Relaxed structures: NbMoPt4Si6

In NbMoPt4Si6, one Pt atom in 8 (site 3 of 4) was replaced by Co, Zn or Pd. All runs used one cell of 24 atoms, in which the atoms and the lattice relaxed.

Co substituting for Pt (site 3 of 4) in NbMoPt4Si6 (Pm), 1 in 8, relaxed in PBEsol (VASP):
24
Lattice="-5.4375 3.5048 0.0088 5.4375 3.5048 -0.0088 0.0148 3.5048 -9.1797" pbc="T T T"
Pt 2.694 5.214 -8.878
Pt -2.744 5.301 -8.869
Si 0.821 7.01 -8.063
Si -4.503 7.01 -7.966
Si -1.034 5.313 -7.134
Si -1.034 8.706 -7.134
Co -2.695 7.01 -6.561
Pt 2.733 7.01 -6.604
Nb 0.013 3.505 -5.53
Nb 0.004 7.01 -5.515
Si 1.907 5.2 -5.287
Si -3.53 5.314 -5.278
Si -0.953 5.259 -3.953
Si 4.485 5.255 -3.962
Mo -2.726 3.505 -3.638
Mo 2.719 3.505 -3.631
Pt 0.012 3.505 -2.609
Pt 0.01 7.01 -2.599
Si -3.724 5.252 -2.036
Si 1.714 5.262 -2.045
Si -1.862 3.505 -1.148
Si 3.557 3.505 -1.124
Pt -0.033 1.722 -0.293
Pt -0.033 5.288 -0.293

Zn substituting for Pt (site 3 of 4) in NbMoPt4Si6 (Pm), 1 in 8, relaxed in PBEsol (VASP):
24
Lattice="-5.4625 3.539 0.0074 5.4625 3.539 -0.0074 0.0124 3.539 -9.1716" pbc="T T T"
Pt -2.764 5.336 -8.855
Pt 2.698 5.28 -8.862
Si -4.601 7.078 -8.067
Si 0.852 7.078 -8.058
Si -0.955 5.247 -7.184
Si -0.955 8.909 -7.184
Zn -2.635 7.078 -6.592
Pt 2.742 7.078 -6.559
Nb -0.052 7.078 -5.554
Nb 0.066 3.539 -5.536
Si -3.67 5.255 -5.116
Si 1.793 5.362 -5.123
Si -0.939 5.31 -3.95
Si 4.523 5.307 -3.958
Mo -2.714 3.539 -3.588
Mo 2.743 3.539 -3.62
Pt 0.013 3.539 -2.606
Pt 0.007 7.078 -2.608
Si 1.714 5.313 -2.056
Si -3.749 5.304 -2.048
Si -1.876 3.539 -1.131
Si 3.587 3.539 -1.136
Pt -0.039 1.773 -0.332
Pt -0.039 5.305 -0.332

Pd substituting for Pt (site 3 of 4) in NbMoPt4Si6 (Pm), 1 in 8, relaxed in PBEsol (VASP):
24
Lattice="-5.4747 3.5218 0.0109 5.4747 3.5218 -0.0109 0.0183 3.5218 -9.1933" pbc="T T T"
Pt -2.75 5.293 -8.899
Pt 2.724 5.273 -8.91
Si 0.854 7.044 -8.064
Si -4.616 7.044 -8.048
Si -0.973 5.276 -7.181
Si -0.973 8.811 -7.181
Pd -2.708 7.044 -6.581
Pt 2.758 7.044 -6.587
Nb 0.021 3.522 -5.533
Nb 0.014 7.044 -5.533
Si -3.624 5.284 -5.18
Si 1.851 5.281 -5.191
Si -0.954 5.286 -3.965
Si 4.521 5.279 -3.976
Mo -2.731 3.522 -3.616
Mo 2.745 3.522 -3.622
Pt 0.011 3.522 -2.613
Pt 0.011 7.044 -2.61
Si 1.721 5.284 -2.055
Si -3.754 5.281 -2.044
Si -1.878 3.522 -1.141
Si 3.598 3.522 -1.144
Pt -0.028 1.76 -0.318
Pt -0.028 5.284 -0.318
